Relaxed structures: Ru2CuAl

Films of Ru2CuAl with (100) faces were cut to different thicknesses. Each has the bulk's composition, and bare surfaces. Indices refer to the conventional cell of the ordered crystal (Pmn21). The in-plane lattice was held at the bulk's, and all atoms relaxed.

Ru2CuAl (Pmn21), relaxed in PBEsol (GPAW):
{"group": "Pmn2_1", "cell": {"a": 4.327, "b": 4.554, "c": 5.301}, "sites": [["Al", "2a", 0, 0.3267, 0.1256], ["Cu", "2a", 0, 0.8293, 0.8755], ["Ru", "2a", 0, 0.3165, 0.627], ["Ru", "2a", 0, 0.8179, 0.3719]]}

The (100) surface of Ru2CuAl (Pmn21), 4.3 Å film, relaxed in PBEsol (GPAW):
8
Lattice="4.5561 0 0 0 5.2998 0 0 0 15.1605" pbc="T T F"
Cu 0.84 0.668 6.381
Al 3.134 4.663 6.352
Ru 0.903 3.26 6.621
Ru 3.135 2.01 6.65
Ru 3.653 0.61 8.539
Ru 1.421 4.659 8.51
Al 1.422 2.013 8.809
Cu 3.716 3.317 8.779

The (100) surface of Ru2CuAl (Pmn21), 6.5 Å film, relaxed in PBEsol (GPAW):
12
Lattice="4.5561 0 0 0 5.2998 0 0 0 17.3209" pbc="T T F"
Cu 0.794 0.618 6.409
Al 3.075 4.667 6.373
Ru 3.105 2.011 6.605
Ru 0.858 3.254 6.608
Ru 3.713 0.668 8.66
Al 1.449 1.98 8.66
Cu 3.737 3.374 8.66
Ru 1.433 4.678 8.66
Ru 3.105 2.011 10.716
Ru 0.858 3.254 10.713
Cu 0.794 0.618 10.912
Al 3.075 4.667 10.948

The (100) surface of Ru2CuAl (Pmn21), 8.6 Å film, relaxed in PBEsol (GPAW):
16
Lattice="4.5561 0 0 0 5.2998 0 0 0 19.4814" pbc="T T F"
Cu 0.799 0.612 6.401
Al 3.08 4.657 6.395
Ru 3.093 2.006 6.598
Ru 0.859 3.223 6.604
Ru 3.757 0.695 8.62
Ru 1.425 4.659 8.616
Al 1.5 2.006 8.723
Cu 3.767 3.34 8.673
Cu 0.789 0.691 10.809
Al 3.056 4.656 10.758
Ru 3.131 2.01 10.866
Ru 0.799 3.345 10.862
Ru 3.698 0.573 12.877
Ru 1.463 4.656 12.883
Al 1.476 2.007 13.086
Cu 3.757 3.262 13.08
